Relaxed structures: MgSiAs2

One point defect at a time was put into MgSiAs2: Si-on-As antisite; Li interstitial. The perfect cell has 32 atoms. Its lattice was held, and the atoms relaxed.

A neutral Si-on-As antisite in MgSiAs2 (I-42d), 32-atom cell, spin-polarized, relaxed in PBEsol (VASP):
32
Lattice="5.9361 -5.9361 0 5.9361 5.9361 0 0 5.9361 10.618" pbc="T T T"
Si 3.003 -2.982 0.006
Mg 5.94 5.908 0.026
As 7.668 -1.442 1.3
As 4.235 1.462 1.299
As 7.649 4.413 1.322
As 10.239 1.507 1.374
Si 2.956 -0.012 2.643
Mg 5.926 2.947 2.638
Mg 6.011 -2.876 2.708
Si 8.931 0.021 2.66
As 4.439 -1.269 3.998
Si 1.484 1.193 3.982
As 7.42 1.27 3.982
As 4.465 4.667 3.966
Si 5.909 0.021 5.304
Mg 8.914 2.947 5.325
Mg 2.893 3.06 5.255
Si 5.948 5.924 5.321
As 4.601 1.507 6.59
As 7.191 4.413 6.641
As 1.236 4.494 6.664
As 4.669 7.398 6.664
Mg 8.901 5.908 7.937
Si 5.901 2.954 7.957
Mg 2.956 5.948 7.997
Si 5.941 8.896 7.971
As 7.385 1.694 9.303
As 4.452 4.242 9.291
As 10.388 4.228 9.291
As 7.455 7.63 9.279
Mg 5.948 5.948 10.584
Si 2.963 8.896 10.61

A neutral Li interstitial in MgSiAs2 (I-42d), 32-atom cell, relaxed in PBEsol (VASP):
33
Lattice="5.9361 -5.9361 0 5.9361 5.9361 0 0 5.9361 10.618" pbc="T T T"
As 10.253 1.415 1.21
As 7.632 4.432 1.21
As 7.674 -1.506 1.29
As 4.275 1.416 1.29
Mg 6.013 -3.008 2.619
Si 2.975 -0.045 2.613
Si 8.974 -0.045 2.613
Mg 5.936 2.918 2.619
Li 8.943 2.923 2.658
As 4.429 -1.345 3.981
As 1.522 1.23 3.956
As 7.52 1.255 3.981
As 4.491 4.617 3.956
Si 5.975 -0.045 5.253
Mg 3.007 2.923 5.293
Si 5.975 5.891 5.265
Mg 8.943 2.923 5.494
As 4.715 1.431 6.594
As 1.298 4.416 6.594
As 7.212 4.434 6.635
As 4.737 7.348 6.635
Si 5.971 2.914 7.926
Mg 2.995 5.893 7.911
Mg 8.954 5.889 7.911
Si 5.979 8.869 7.926
As 7.484 1.671 9.236
As 4.489 4.206 9.219
As 10.401 4.176 9.236
As 7.46 7.576 9.219
Mg 5.975 -0.045 10.451
Si 3.007 2.923 10.501
Mg 5.975 5.891 10.556
Si 3.007 8.859 10.6
